Trigonal Cd6S3Se2Te from first principles

The starting structure is that of CdSe (P6_3mc), with 1/2 of the Se replaced by S and 1/6 of the Se replaced by Te in one ordered arrangement.

Structure relaxed by PBE in the program GPAW. Also run on that structure: the hybrid HSE06 (VASP) and TASK (GPAW). Relaxed separately: the machine-learned potential SevenNet-l3i5.

Computing times, on virtual CPUs of a shared server
Method | k-points | One run
PBE (GPAW) | 7×7×1 | 2 min on 2 CPUs
TASK (GPAW) | 7×7×1 | 2 min on 2 CPUs
HSE06 (VASP) | 4×4×1 | not given
SevenNet-l3i5 | n/a | under 1 s on 1 CPU
One run is the wall time to compute the 12-atom cell from scratch, at fixed geometry with those k-points, plus any analysis of its bands, orbitals and charges, which differs between methods.

Spin-orbit coupling is left out of the properties listed below, though the crystal holds Te. The formation energy's elemental references include the S8 molecule.

data_Cd6S3Se2Te
_symmetry_space_group_name_H-M 'P3m1'
_symmetry_Int_Tables_number 156
_cell_length_a 4.324
_cell_length_b 4.324
_cell_length_c 21.24
_cell_angle_alpha 90
_cell_angle_beta 90
_cell_angle_gamma 120
loop_
_atom_site_label
_atom_site_fract_x
_atom_site_fract_y
_atom_site_fract_z
S1 0 0 0.124
S2 0 0 0.4502
S3 0.3333 0.6667 0.9674
Se1 0.3333 0.6667 0.2857
Se2 0 0 0.8028
Cd1 0.3333 0.6667 0.1592
Cd2 0 0 0.3291
Cd3 0.3333 0.6667 0.4855
Cd4 0 0 0.6777
Cd5 0.3333 0.6667 0.8467
Cd6 0 0 0.003
Te1 0.3333 0.6667 0.6204

At 0 K, SevenNet-l3i5 finds no imaginary vibration in a supercell of 48 atoms.

Band gap (eV): PBE gives 0.00, HSE06 gives 0.71, TASK gives 1.14
Formation energy (eV/atom): PBE gives −0.592, SevenNet-l3i5 gives −0.586
Volume per atom (Å³): PBE gives 28.66, SevenNet-l3i5 gives 29.00
Bulk modulus (GPa): SevenNet-l3i5 gives 46
Harmonic-mean electron mass (m_e): TASK gives 0.178
Harmonic-mean hole mass (m_e): TASK gives 0.41

It has no band gap in PBE.